Ca3In (Cmcm)

This crystal was built from Ca3Zn (Cmcm) by replacing Zn by In.

VASP relaxed the cell in r2SCAN, with PBE PAW potentials (Ca_sv, In_d), a 450 eV cutoff, Gaussian smearing of 0.1 eV. That geometry also served for BEEF-vdW (VASP). A copy was also relaxed with PBEsol (VASP) and the machine-learned potential MACE-MPA-0.

Computing times, on virtual CPUs of a shared Intel Xeon server
Method | k-points | One run
r2SCAN (VASP) | 10×10×4 | not given
r2SCAN (GPAW) | 10×10×4 | 20 min on 8 CPUs
PBEsol (VASP) | 10×10×4 | not given
BEEF-vdW (VASP) | 10×10×4 | not given
MACE-MPA-0 | n/a | under 1 s on 1 CPU
One run is the wall time to compute the 8-atom cell from scratch, at fixed geometry with those k-points, plus any analysis of its bands, orbitals and charges, which differs between methods.

BEEF-vdW is a GGA with nonlocal correlation for dispersion forces, fitted with surface chemistry in mind. The density of states is a broadened average over interpolated bands, and can be 20% or more from the value at the Fermi level itself.

Property | r2SCAN | PBEsol | MACE-MPA-0 | BEEF-vdW
Formation energy (eV/atom) | −0.323 | −0.269 | −0.267 | n/a
Volume per atom (Å³) | 36.28 | 34.46 | 35.80 | n/a
Bulk modulus (GPa) | n/a | n/a | 24 | n/a
Density of states at E_F (states/eV per atom) | 0.80 | 0.95 | n/a | 0.97

It has no band gap in r2SCAN, and the states at the Fermi level are mainly Ca d and In p.

At 0 K, MACE-MPA-0 finds it unstable, with imaginary vibration in a supercell of 32 atoms (down to 26i cm⁻¹).

The crystal is orthorhombic (Cmcm). Its primitive cell in extended XYZ format, in Å:
8
Lattice="2.0415 -6.8551 0 2.0415 6.8551 0 0 0 10.3708" pbc="T T T"
Ca 2.042 -6.076 2.593
Ca 2.042 6.076 7.778
Ca 2.042 -1.927 0.551
Ca 2.042 1.927 9.82
Ca 2.042 1.927 5.736
Ca 2.042 -1.927 4.635
In 2.042 3.354 2.593
In 2.042 -3.354 7.778